Relaxed structures: B2Te5

The amount of Zn in B2Te5 was varied, by putting it in place of one B atom in cells of 56, 28 and 14 atoms. In each cell the atoms and the lattice relaxed.

Zn substituting for B in B2Te5 (I4/m), 6.25% Zn, relaxed in PBE (our DFT code):
{"group": "I-4", "cell": {"a": 15.89, "c": 12.445}, "sites": [["B", "2a", 0, 0, 0], ["B", "2b", 0, 0, 0.5], ["B", "2c", 0, 0.5, 0.25], ["B", "4e", 0, 0, 0.2494], ["B", "4f", 0, 0.5, 0.0054], ["B", "8g", 0.2474, 0.251, 0.7538], ["B", "8g", 0.2489, 0.7507, 0.4958], ["Te", "8g", 0.0005, 0.2518, 0.8817], ["Te", "8g", 0.0012, 0.2481, 0.3721], ["Te", "8g", 0.0723, 0.0774, 0.1252], ["Te", "8g", 0.0727, 0.0771, 0.6251], ["Te", "8g", 0.0743, 0.5777, 0.1286], ["Te", "8g", 0.0801, 0.5854, 0.6014], ["Te", "8g", 0.1713, 0.3227, 0.6267], ["Te", "8g", 0.1717, 0.8217, 0.6227], ["Te", "8g", 0.1748, 0.8245, 0.1195], ["Te", "8g", 0.1756, 0.324, 0.131], ["Zn", "2d", 0, 0.5, 0.75]]}

Zn substituting for B in B2Te5 (I4/m), 12.5% Zn, relaxed in PBE (our DFT code):
{"group": "I-4", "cell": {"a": 11.206, "c": 12.596}, "sites": [["B", "2a", 0, 0, 0], ["B", "2b", 0, 0, 0.5], ["B", "2d", 0, 0.5, 0.75], ["B", "4e", 0, 0, 0.2511], ["B", "4f", 0, 0.5, 0.507], ["Te", "8g", 0.0032, 0.1489, 0.8745], ["Te", "8g", 0.0047, 0.1499, 0.3755], ["Te", "8g", 0.0059, 0.6641, 0.1013], ["Te", "8g", 0.0061, 0.6516, 0.6293], ["Te", "8g", 0.2474, 0.7482, 0.3775], ["Zn", "2c", 0, 0.5, 0.25]]}

Zn substituting for B in B2Te5 (I4/m), 25% Zn, relaxed in PBE (our DFT code):
{"group": "P-4", "cell": {"a": 7.843, "c": 6.399}, "sites": [["B", "1b", 0, 0, 0.5], ["B", "1c", 0.5, 0.5, 0], ["B", "1d", 0.5, 0.5, 0.5], ["Te", "2g", 0, 0.5, 0.2591], ["Te", "4h", 0.1559, 0.1786, 0.7112], ["Te", "4h", 0.3429, 0.6423, 0.7495], ["Zn", "1a", 0, 0, 0]]}

Zn substituting for B in B2Te5 (I4/m), 25% Zn, relaxed in SCAN (GPAW):
{"group": "P-4", "cell": {"a": 7.726, "c": 6.342}, "sites": [["B", "1b", 0, 0, 0.5], ["B", "1c", 0.5, 0.5, 0], ["B", "1d", 0.5, 0.5, 0.5], ["Te", "2g", 0, 0.5, 0.254], ["Te", "4h", 0.1552, 0.1797, 0.7141], ["Te", "4h", 0.34, 0.6422, 0.7496], ["Zn", "1a", 0, 0, 0]]}
